Relaxed structures: Zr3S4Se2

The amount of V in Zr3S4Se2 was varied, by putting it in place of one Zr atom (next to 6 S) in cells of 36 and 18 atoms. In each cell the atoms and the lattice relaxed.

Zr3S4Se2 (P-3m1), relaxed in r2SCAN+D3(BJ) (our DFT code):
{"group": "P-3m1", "cell": {"a": 3.709, "c": 17.87}, "sites": [["S", "2d", "1/3", "2/3", 0.0796], ["S", "2d", "1/3", "2/3", 0.417], ["Se", "2d", "1/3", "2/3", 0.752], ["Zr", "1a", 0, 0, 0], ["Zr", "2c", 0, 0, 0.3388]]}

Zr3S4Se2 (P-3m1), relaxed in rVV10 (our DFT code):
{"group": "P-3m1", "cell": {"a": 3.742, "c": 17.851}, "sites": [["S", "2d", "1/3", "2/3", 0.0808], ["S", "2d", "1/3", "2/3", 0.4182], ["Se", "2d", "1/3", "2/3", 0.7537], ["Zr", "1a", 0, 0, 0], ["Zr", "2c", 0, 0, 0.3393]]}

Zr3S4Se2 (P-3m1), relaxed in BEEF-vdW (VASP):
{"group": "P-3m1", "cell": {"a": 3.734, "c": 19.226}, "sites": [["S", "2d", "1/3", "2/3", 0.0744], ["S", "2d", "1/3", "2/3", 0.4122], ["Se", "2d", "1/3", "2/3", 0.7464], ["Zr", "1a", 0, 0, 0], ["Zr", "2c", 0, 0, 0.3395]]}

Zr3S4Se2 (P-3m1), relaxed in LDA+U (Quantum ESPRESSO):
{"group": "P-3m1", "cell": {"a": 3.63, "c": 17.268}, "sites": [["S", "2d", "1/3", "2/3", 0.0832], ["S", "2d", "1/3", "2/3", 0.4199], ["Se", "2d", "1/3", "2/3", 0.7563], ["Zr", "1a", 0, 0, 0], ["Zr", "2c", 0, 0, 0.3385]]}

Zr3S4Se2 (P-3m1), relaxed in HSE06+D3(BJ) (our DFT code):
{"group": "P-3m1", "cell": {"a": 3.66, "c": 17.213}, "sites": [["S", "2d", "1/3", "2/3", 0.0829], ["S", "2d", "1/3", "2/3", 0.4201], ["Se", "2d", "1/3", "2/3", 0.7557], ["Zr", "1a", 0, 0, 0], ["Zr", "2c", 0, 0, 0.3387]]}

V substituting for Zr (next to 6 S) in Zr3S4Se2 (P-3m1), 8.33% V, spin-polarized, relaxed in r2SCAN+D3(BJ) (our DFT code) (doubtful):
{"group": "P-3m1", "cell": {"a": 7.363, "c": 17.81}, "sites": [["S", "2d", "1/3", "2/3", 0.5832], ["S", "2d", "1/3", "2/3", 0.9197], ["S", "6i", 0.1589, 0.3178, 0.0772], ["S", "6i", 0.167, 0.3339, 0.417], ["Se", "2d", "1/3", "2/3", 0.2454], ["Se", "6i", 0.1663, 0.3327, 0.754], ["V", "1a", 0, 0, 0], ["Zr", "2c", 0, 0, 0.3382], ["Zr", "3e", 0, 0.5, 0], ["Zr", "6i", 0.0001, 0.5, 0.6624]]}

V substituting for Zr (next to 6 S) in Zr3S4Se2 (P-3m1), 8.33% V, spin-polarized, relaxed in rVV10 (our DFT code):
{"group": "P-3m1", "cell": {"a": 7.429, "c": 17.799}, "sites": [["S", "2d", "1/3", "2/3", 0.5821], ["S", "2d", "1/3", "2/3", 0.9187], ["S", "6i", 0.1587, 0.3174, 0.0784], ["S", "6i", 0.1671, 0.3341, 0.4181], ["Se", "2d", "1/3", "2/3", 0.2436], ["Se", "6i", 0.1662, 0.3324, 0.7557], ["V", "1a", 0, 0, 0], ["Zr", "2c", 0, 0, 0.3388], ["Zr", "3e", 0, 0.5, 0], ["Zr", "6i", 0.0001, 0.5001, 0.6621]]}

V substituting for Zr (next to 6 S) in Zr3S4Se2 (P-3m1), 16.7% V, spin-polarized, relaxed in r2SCAN+D3(BJ) (our DFT code):
18
Lattice="3.6703 0 0 -1.8352 3.1786 0 0 0 35.1511" pbc="T T T"
V 0 0 0
S 0 2.119 1.216
Se 1.835 1.06 4.072
Zr 0 0 5.712
S 0 2.119 7.127
S 1.835 1.06 10.08
Zr 0 0 11.495
Se 0 2.119 13.134
S 1.835 1.06 16.134
Zr 0 0 17.576
S 0 2.119 19.017
Se 1.835 1.06 22.017
Zr 0 0 23.656
S 0 2.119 25.071
S 1.835 1.06 28.024
Zr 0 0 29.439
Se 0 2.119 31.079
S 1.835 1.06 33.935

V substituting for Zr (next to 6 S) in Zr3S4Se2 (P-3m1), 16.7% V, spin-polarized, relaxed in rVV10 (our DFT code):
18
Lattice="3.6994 0 0 -1.8497 3.2037 0 0 0 35.2182" pbc="T T T"
V 0 0 0
S 0 2.136 1.257
Se 1.85 1.068 4.073
Zr 0 0 5.75
S 0 2.136 7.181
S 1.85 1.068 10.088
Zr 0 0 11.518
Se 0 2.136 13.195
S 1.85 1.068 16.147
Zr 0 0 17.609
S 0 2.136 19.071
Se 1.85 1.068 22.023
Zr 0 0 23.7
S 0 2.136 25.13
S 1.85 1.068 28.037
Zr 0 0 29.468
Se 0 2.136 31.146
S 1.85 1.068 33.962

V substituting for Zr (next to 6 S) in Zr3S4Se2 (P-3m1), 16.7% V, spin-polarized, relaxed in LDA+U (Quantum ESPRESSO):
18
Lattice="3.5922 0 0 -1.7961 3.111 0 0 0 33.8336" pbc="T T T"
V 0 0 0
S 0 2.074 1.235
Se 1.796 1.037 3.82
Zr 0 0 5.476
S 0 2.074 6.9
S 1.796 1.037 9.634
Zr 0 0 11.059
Se 0 2.074 12.711
S 1.796 1.037 15.462
Zr 0 0 16.917
S 0 2.074 18.372
Se 1.796 1.037 21.123
Zr 0 0 22.775
S 0 2.074 24.199
S 1.796 1.037 26.933
Zr 0 0 28.357
Se 0 2.074 30.013
S 1.796 1.037 32.599
